Computed properties of LaSbP2 (Cm)

The starting structure is a calculated one from the Alexandria database (agm003181841).

r2SCAN: meta-GGA DFT (our DFT code), gave the structure
PBEsol: plane-wave DFT (our DFT code), relaxed for itself
SevenNet-0: machine-learned potential, relaxed for itself

Computing times, on virtual CPUs of a shared AMD EPYC server
Method | k-points | One run
r2SCAN (our DFT code) | 7×7×6 | 46 s on 1 CPU
r2SCAN (GPAW) | 7×7×6 | not given
PBEsol (our DFT code) | 7×7×6 | 25 s on 1 CPU
LAK (VASP) | 7×7×6 | not given
HLE17 (VASP) | 7×7×6 | not given
HSE06 (VASP) | 4×4×4 | not given
SevenNet-0 | n/a | under 1 s on 1 CPU
One run is the wall time to compute the 4-atom cell from scratch, at fixed geometry with those k-points, plus any analysis of its bands, orbitals and charges, which differs between methods.

The formation energy's elemental references include orthorhombic P.

Monoclinic, Cm (No. 8), with a = 11.370 Å, b = 4.005 Å, c = 4.355 Å, β = 91.5°
P 2a (0.4534, 0, 0.498), 2a (0.7217, 0, 0.950)
Sb 2a (0.2381, 0, 0.550)
La 2a (0.0008, 0, 0.000)

Formation energy (eV/atom): r2SCAN gives −0.871, PBEsol gives −0.766, SevenNet-0 gives −0.775
Volume per atom (Å³): r2SCAN gives 24.78, PBEsol gives 23.47, SevenNet-0 gives 24.65
Bulk modulus (GPa): PBEsol gives 67, SevenNet-0 gives 62
Shear modulus (GPa): PBEsol gives 35, SevenNet-0 gives 21
Debye temperature from elasticity (K): PBEsol gives 287, SevenNet-0 gives 228
Highest TO phonon at Γ (cm⁻¹): PBEsol gives 317, SevenNet-0 gives 273

It has no band gap in r2SCAN. The hybrid HSE06 in our DFT code has no result, as its electronic state failed the program's own checks.

At 0 K, PBEsol finds no imaginary vibration at the zone centre.